Relaxed structures: Ga6AlAsSb6

A uniaxial stress strained Ga6AlAsSb6 along [100]. Positive strain is tensile. Indices refer to the conventional cell of the ordered crystal (Imm2). The atoms and the rest of the lattice relaxed, so that the only stress is the imposed one.

Ga6AlAsSb6 (Imm2), relaxed in HSE06 (our DFT code):
{"group": "Imm2", "cell": {"a": 4.296, "b": 30.088, "c": 6.072}, "sites": [["Al", "2a", 0, 0, 0.9707], ["As", "2b", 0, 0.5, 0.2484], ["Ga", "4d", 0, 0.142, 0.0052], ["Ga", "4d", 0, 0.2871, 0.0042], ["Ga", "4d", 0, 0.4334, 0.0051], ["Sb", "4d", 0, 0.0688, 0.2483], ["Sb", "4d", 0, 0.2145, 0.2517], ["Sb", "4d", 0, 0.3599, 0.251]]}

Ga6AlAsSb6 (Imm2), relaxed in SG4 (VASP):
{"group": "Imm2", "cell": {"a": 4.288, "b": 29.905, "c": 6.015}, "sites": [["Al", "2a", 0, 0, 0.0316], ["As", "2b", 0, 0.5, 0.7515], ["Ga", "4d", 0, 0.1422, 0.9948], ["Ga", "4d", 0, 0.2874, 0.9958], ["Ga", "4d", 0, 0.4336, 0.9954], ["Sb", "4d", 0, 0.0689, 0.7512], ["Sb", "4d", 0, 0.2147, 0.7478], ["Sb", "4d", 0, 0.3602, 0.7484]]}

Ga6AlAsSb6 (Imm2), relaxed in HISS+SOC (our DFT code):
{"group": "Imm2", "cell": {"a": 4.266, "b": 29.885, "c": 6.034}, "sites": [["Al", "2a", 0, 0, 0.9702], ["As", "2b", 0, 0.5, 0.2469], ["Ga", "4d", 0, 0.1421, 0.0053], ["Ga", "4d", 0, 0.2871, 0.0043], ["Ga", "4d", 0, 0.4332, 0.0051], ["Sb", "4d", 0, 0.069, 0.2486], ["Sb", "4d", 0, 0.2145, 0.252], ["Sb", "4d", 0, 0.3598, 0.2512]]}

Ga6AlAsSb6 (Imm2), -1% uniaxial strain along [100], relaxed in HSE06 (our DFT code):
{"group": "Imm2", "cell": {"a": 4.253, "b": 30.097, "c": 6.097}, "sites": [["Al", "2a", 0, 0, 0.0289], ["As", "2b", 0, 0.5, 0.7525], ["Ga", "4d", 0, 0.142, 0.994], ["Ga", "4d", 0, 0.2871, 0.995], ["Ga", "4d", 0, 0.4334, 0.9943], ["Sb", "4d", 0, 0.0688, 0.7524], ["Sb", "4d", 0, 0.2145, 0.749], ["Sb", "4d", 0, 0.3599, 0.7496]]}

Ga6AlAsSb6 (Imm2), -1% uniaxial strain along [100], relaxed in PBEsol (our DFT code):
{"group": "Imm2", "cell": {"a": 4.251, "b": 29.958, "c": 6.054}, "sites": [["Al", "2a", 0, 0, 0.9698], ["As", "2b", 0, 0.5, 0.2472], ["Ga", "4d", 0, 0.1421, 0.0059], ["Ga", "4d", 0, 0.2873, 0.0048], ["Ga", "4d", 0, 0.4334, 0.0054], ["Sb", "4d", 0, 0.0689, 0.2481], ["Sb", "4d", 0, 0.2146, 0.2514], ["Sb", "4d", 0, 0.36, 0.2509]]}

Ga6AlAsSb6 (Imm2), -1% uniaxial strain along [100], relaxed in r2SCAN (our DFT code):
{"group": "Imm2", "cell": {"a": 4.259, "b": 30.062, "c": 6.078}, "sites": [["Al", "2a", 0, 0, 0.9699], ["As", "2b", 0, 0.5, 0.2471], ["Ga", "4d", 0, 0.1421, 0.006], ["Ga", "4d", 0, 0.2872, 0.0049], ["Ga", "4d", 0, 0.4334, 0.0056], ["Sb", "4d", 0, 0.0689, 0.2479], ["Sb", "4d", 0, 0.2145, 0.2514], ["Sb", "4d", 0, 0.3599, 0.2508]]}

Ga6AlAsSb6 (Imm2), -1% uniaxial strain along [100], relaxed in SG4 (VASP):
{"group": "Imm2", "cell": {"a": 4.245, "b": 29.914, "c": 6.043}, "sites": [["Al", "2a", 0, 0, 0.9691], ["As", "2b", 0, 0.5, 0.2475], ["Ga", "4d", 0, 0.1422, 0.0061], ["Ga", "4d", 0, 0.2874, 0.005], ["Ga", "4d", 0, 0.4335, 0.0053], ["Sb", "4d", 0, 0.0689, 0.248], ["Sb", "4d", 0, 0.2147, 0.2514], ["Sb", "4d", 0, 0.3602, 0.2509]]}

Ga6AlAsSb6 (Imm2), -1% uniaxial strain along [100], relaxed in HISS+SOC (our DFT code):
{"group": "Imm2", "cell": {"a": 4.223, "b": 29.893, "c": 6.058}, "sites": [["Al", "2a", 0, 0, 0.0293], ["As", "2b", 0, 0.5, 0.754], ["Ga", "4d", 0, 0.1421, 0.9939], ["Ga", "4d", 0, 0.2871, 0.9949], ["Ga", "4d", 0, 0.4332, 0.9943], ["Sb", "4d", 0, 0.069, 0.7521], ["Sb", "4d", 0, 0.2145, 0.7487], ["Sb", "4d", 0, 0.3598, 0.7494]]}

Ga6AlAsSb6 (Imm2), -0.5% uniaxial strain along [100], relaxed in HSE06 (our DFT code):
{"group": "Imm2", "cell": {"a": 4.274, "b": 30.092, "c": 6.084}, "sites": [["Al", "2a", 0, 0, 0.9709], ["As", "2b", 0, 0.5, 0.248], ["Ga", "4d", 0, 0.142, 0.0056], ["Ga", "4d", 0, 0.2871, 0.0046], ["Ga", "4d", 0, 0.4334, 0.0054], ["Sb", "4d", 0, 0.0688, 0.248], ["Sb", "4d", 0, 0.2145, 0.2513], ["Sb", "4d", 0, 0.3599, 0.2507]]}

Ga6AlAsSb6 (Imm2), -0.5% uniaxial strain along [100], relaxed in PBEsol (our DFT code):
{"group": "Imm2", "cell": {"a": 4.272, "b": 29.953, "c": 6.04}, "sites": [["Al", "2a", 0, 0, 0.9695], ["As", "2b", 0, 0.5, 0.2477], ["Ga", "4d", 0, 0.1421, 0.0055], ["Ga", "4d", 0, 0.2873, 0.0044], ["Ga", "4d", 0, 0.4334, 0.005], ["Sb", "4d", 0, 0.0689, 0.2485], ["Sb", "4d", 0, 0.2146, 0.2517], ["Sb", "4d", 0, 0.36, 0.2513]]}

Ga6AlAsSb6 (Imm2), -0.5% uniaxial strain along [100], relaxed in r2SCAN (our DFT code):
{"group": "Imm2", "cell": {"a": 4.281, "b": 30.058, "c": 6.065}, "sites": [["Al", "2a", 0, 0, 0.9696], ["As", "2b", 0, 0.5, 0.2475], ["Ga", "4d", 0, 0.1421, 0.0056], ["Ga", "4d", 0, 0.2872, 0.0045], ["Ga", "4d", 0, 0.4334, 0.0052], ["Sb", "4d", 0, 0.0689, 0.2482], ["Sb", "4d", 0, 0.2145, 0.2518], ["Sb", "4d", 0, 0.3599, 0.2511]]}

Ga6AlAsSb6 (Imm2), -0.5% uniaxial strain along [100], relaxed in SG4 (VASP):
{"group": "Imm2", "cell": {"a": 4.267, "b": 29.909, "c": 6.029}, "sites": [["Al", "2a", 0, 0, 0.0312], ["As", "2b", 0, 0.5, 0.752], ["Ga", "4d", 0, 0.1422, 0.9944], ["Ga", "4d", 0, 0.2874, 0.9954], ["Ga", "4d", 0, 0.4336, 0.995], ["Sb", "4d", 0, 0.0689, 0.7516], ["Sb", "4d", 0, 0.2147, 0.7482], ["Sb", "4d", 0, 0.3602, 0.7488]]}

Ga6AlAsSb6 (Imm2), -0.5% uniaxial strain along [100], relaxed in HISS+SOC (our DFT code):
{"group": "Imm2", "cell": {"a": 4.245, "b": 29.889, "c": 6.046}, "sites": [["Al", "2a", 0, 0, 0.0295], ["As", "2b", 0, 0.5, 0.7536], ["Ga", "4d", 0, 0.1421, 0.9943], ["Ga", "4d", 0, 0.2871, 0.9953], ["Ga", "4d", 0, 0.4332, 0.9946], ["Sb", "4d", 0, 0.069, 0.7518], ["Sb", "4d", 0, 0.2145, 0.7484], ["Sb", "4d", 0, 0.3598, 0.7491]]}

Ga6AlAsSb6 (Imm2), +0.5% uniaxial strain along [100], relaxed in HSE06 (our DFT code):
{"group": "Imm2", "cell": {"a": 4.317, "b": 30.085, "c": 6.059}, "sites": [["Al", "2a", 0, 0, 0.0296], ["As", "2b", 0, 0.5, 0.7512], ["Ga", "4d", 0, 0.142, 0.9952], ["Ga", "4d", 0, 0.2871, 0.9962], ["Ga", "4d", 0, 0.4334, 0.9952], ["Sb", "4d", 0, 0.0688, 0.7513], ["Sb", "4d", 0, 0.2145, 0.748], ["Sb", "4d", 0, 0.3599, 0.7487]]}

Ga6AlAsSb6 (Imm2), +0.5% uniaxial strain along [100], relaxed in PBEsol (our DFT code):
{"group": "Imm2", "cell": {"a": 4.315, "b": 29.945, "c": 6.013}, "sites": [["Al", "2a", 0, 0, 0.9689], ["As", "2b", 0, 0.5, 0.2487], ["Ga", "4d", 0, 0.1421, 0.0046], ["Ga", "4d", 0, 0.2873, 0.0035], ["Ga", "4d", 0, 0.4335, 0.0044], ["Sb", "4d", 0, 0.0689, 0.2493], ["Sb", "4d", 0, 0.2146, 0.2525], ["Sb", "4d", 0, 0.36, 0.2519]]}

Ga6AlAsSb6 (Imm2), +0.5% uniaxial strain along [100], relaxed in r2SCAN (our DFT code):
{"group": "Imm2", "cell": {"a": 4.324, "b": 30.052, "c": 6.039}, "sites": [["Al", "2a", 0, 0, 0.0309], ["As", "2b", 0, 0.5, 0.7516], ["Ga", "4d", 0, 0.1421, 0.9952], ["Ga", "4d", 0, 0.2872, 0.9963], ["Ga", "4d", 0, 0.4334, 0.9954], ["Sb", "4d", 0, 0.0689, 0.7511], ["Sb", "4d", 0, 0.2145, 0.7475], ["Sb", "4d", 0, 0.3599, 0.7482]]}

Ga6AlAsSb6 (Imm2), +0.5% uniaxial strain along [100], relaxed in SG4 (VASP):
{"group": "Imm2", "cell": {"a": 4.31, "b": 29.9, "c": 6.001}, "sites": [["Al", "2a", 0, 0, 0.9681], ["As", "2b", 0, 0.5, 0.2491], ["Ga", "4d", 0, 0.1422, 0.0047], ["Ga", "4d", 0, 0.2874, 0.0037], ["Ga", "4d", 0, 0.4336, 0.0043], ["Sb", "4d", 0, 0.0689, 0.2492], ["Sb", "4d", 0, 0.2147, 0.2526], ["Sb", "4d", 0, 0.3602, 0.2519]]}

Ga6AlAsSb6 (Imm2), +0.5% uniaxial strain along [100], relaxed in HISS+SOC (our DFT code):
{"group": "Imm2", "cell": {"a": 4.287, "b": 29.881, "c": 6.021}, "sites": [["Al", "2a", 0, 0, 0.97], ["As", "2b", 0, 0.5, 0.2473], ["Ga", "4d", 0, 0.1421, 0.0049], ["Ga", "4d", 0, 0.2871, 0.004], ["Ga", "4d", 0, 0.4333, 0.0048], ["Sb", "4d", 0, 0.069, 0.2489], ["Sb", "4d", 0, 0.2145, 0.2523], ["Sb", "4d", 0, 0.3598, 0.2516]]}

Ga6AlAsSb6 (Imm2), +1% uniaxial strain along [100], relaxed in HSE06 (our DFT code):
{"group": "Imm2", "cell": {"a": 4.339, "b": 30.081, "c": 6.046}, "sites": [["Al", "2a", 0, 0, 0.9702], ["As", "2b", 0, 0.5, 0.2492], ["Ga", "4d", 0, 0.142, 0.0044], ["Ga", "4d", 0, 0.2871, 0.0034], ["Ga", "4d", 0, 0.4334, 0.0045], ["Sb", "4d", 0, 0.0688, 0.249], ["Sb", "4d", 0, 0.2145, 0.2524], ["Sb", "4d", 0, 0.3599, 0.2516]]}

Ga6AlAsSb6 (Imm2), +1% uniaxial strain along [100], relaxed in PBEsol (our DFT code):
{"group": "Imm2", "cell": {"a": 4.337, "b": 29.942, "c": 5.999}, "sites": [["Al", "2a", 0, 0, 0.0315], ["As", "2b", 0, 0.5, 0.7509], ["Ga", "4d", 0, 0.1421, 0.9958], ["Ga", "4d", 0, 0.2873, 0.9969], ["Ga", "4d", 0, 0.4335, 0.996], ["Sb", "4d", 0, 0.0689, 0.7504], ["Sb", "4d", 0, 0.2146, 0.7471], ["Sb", "4d", 0, 0.36, 0.7477]]}

Ga6AlAsSb6 (Imm2), +1% uniaxial strain along [100], relaxed in r2SCAN (our DFT code):
{"group": "Imm2", "cell": {"a": 4.345, "b": 30.049, "c": 6.026}, "sites": [["Al", "2a", 0, 0, 0.9689], ["As", "2b", 0, 0.5, 0.2488], ["Ga", "4d", 0, 0.1421, 0.0044], ["Ga", "4d", 0, 0.2872, 0.0033], ["Ga", "4d", 0, 0.4334, 0.0043], ["Sb", "4d", 0, 0.0689, 0.2493], ["Sb", "4d", 0, 0.2145, 0.2528], ["Sb", "4d", 0, 0.3599, 0.2521]]}

Ga6AlAsSb6 (Imm2), +1% uniaxial strain along [100], relaxed in SG4 (VASP):
{"group": "Imm2", "cell": {"a": 4.331, "b": 29.896, "c": 5.986}, "sites": [["Al", "2a", 0, 0, 0.9677], ["As", "2b", 0, 0.5, 0.2496], ["Ga", "4d", 0, 0.1422, 0.0042], ["Ga", "4d", 0, 0.2874, 0.0033], ["Ga", "4d", 0, 0.4336, 0.0039], ["Sb", "4d", 0, 0.0689, 0.2496], ["Sb", "4d", 0, 0.2147, 0.253], ["Sb", "4d", 0, 0.3602, 0.2523]]}

Ga6AlAsSb6 (Imm2), +1% uniaxial strain along [100], relaxed in HISS+SOC (our DFT code):
{"group": "Imm2", "cell": {"a": 4.309, "b": 29.878, "c": 6.009}, "sites": [["Al", "2a", 0, 0, 0.9697], ["As", "2b", 0, 0.5, 0.2477], ["Ga", "4d", 0, 0.1421, 0.0045], ["Ga", "4d", 0, 0.2871, 0.0036], ["Ga", "4d", 0, 0.4333, 0.0045], ["Sb", "4d", 0, 0.069, 0.2493], ["Sb", "4d", 0, 0.2145, 0.2526], ["Sb", "4d", 0, 0.3598, 0.2519]]}

Ga6AlAsSb6 (Imm2), +1% uniaxial strain along [100], other dimensions held, relaxed in HSE06 (our DFT code):
{"group": "Imm2", "cell": {"a": 4.339, "b": 30.089, "c": 6.072}, "sites": [["Al", "2a", 0, 0, 0.9703], ["As", "2b", 0, 0.5, 0.249], ["Ga", "4d", 0, 0.142, 0.0044], ["Ga", "4d", 0, 0.2871, 0.0034], ["Ga", "4d", 0, 0.4334, 0.0045], ["Sb", "4d", 0, 0.0688, 0.249], ["Sb", "4d", 0, 0.2145, 0.2524], ["Sb", "4d", 0, 0.3599, 0.2517]]}

Ga6AlAsSb6 (Imm2), +1% uniaxial strain along [100], other dimensions held, relaxed in PBEsol (our DFT code):
{"group": "Imm2", "cell": {"a": 4.337, "b": 29.949, "c": 6.026}, "sites": [["Al", "2a", 0, 0, 0.0313], ["As", "2b", 0, 0.5, 0.7511], ["Ga", "4d", 0, 0.1421, 0.9958], ["Ga", "4d", 0, 0.2873, 0.9969], ["Ga", "4d", 0, 0.4334, 0.9959], ["Sb", "4d", 0, 0.0689, 0.7504], ["Sb", "4d", 0, 0.2146, 0.7471], ["Sb", "4d", 0, 0.36, 0.7477]]}

Ga6AlAsSb6 (Imm2), +1% uniaxial strain along [100], other dimensions held, relaxed in r2SCAN (our DFT code):
{"group": "Imm2", "cell": {"a": 4.345, "b": 30.055, "c": 6.052}, "sites": [["Al", "2a", 0, 0, 0.969], ["As", "2b", 0, 0.5, 0.2486], ["Ga", "4d", 0, 0.1421, 0.0044], ["Ga", "4d", 0, 0.2871, 0.0033], ["Ga", "4d", 0, 0.4334, 0.0044], ["Sb", "4d", 0, 0.0689, 0.2493], ["Sb", "4d", 0, 0.2145, 0.2528], ["Sb", "4d", 0, 0.3599, 0.2521]]}

Ga6AlAsSb6 (Imm2), +1% uniaxial strain along [100], other dimensions held, relaxed in SG4 (VASP):
{"group": "Imm2", "cell": {"a": 4.331, "b": 29.905, "c": 6.015}, "sites": [["Al", "2a", 0, 0, 0.9679], ["As", "2b", 0, 0.5, 0.2493], ["Ga", "4d", 0, 0.1421, 0.0043], ["Ga", "4d", 0, 0.2874, 0.0033], ["Ga", "4d", 0, 0.4336, 0.004], ["Sb", "4d", 0, 0.0689, 0.2496], ["Sb", "4d", 0, 0.2147, 0.2529], ["Sb", "4d", 0, 0.3601, 0.2523]]}

Ga6AlAsSb6 (Imm2), +1% uniaxial strain along [100], other dimensions held, relaxed in HISS+SOC (our DFT code):
{"group": "Imm2", "cell": {"a": 4.309, "b": 29.887, "c": 6.034}, "sites": [["Al", "2a", 0, 0, 0.9699], ["As", "2b", 0, 0.5, 0.2475], ["Ga", "4d", 0, 0.1421, 0.0045], ["Ga", "4d", 0, 0.2871, 0.0036], ["Ga", "4d", 0, 0.4332, 0.0045], ["Sb", "4d", 0, 0.069, 0.2493], ["Sb", "4d", 0, 0.2145, 0.2526], ["Sb", "4d", 0, 0.3598, 0.2519]]}
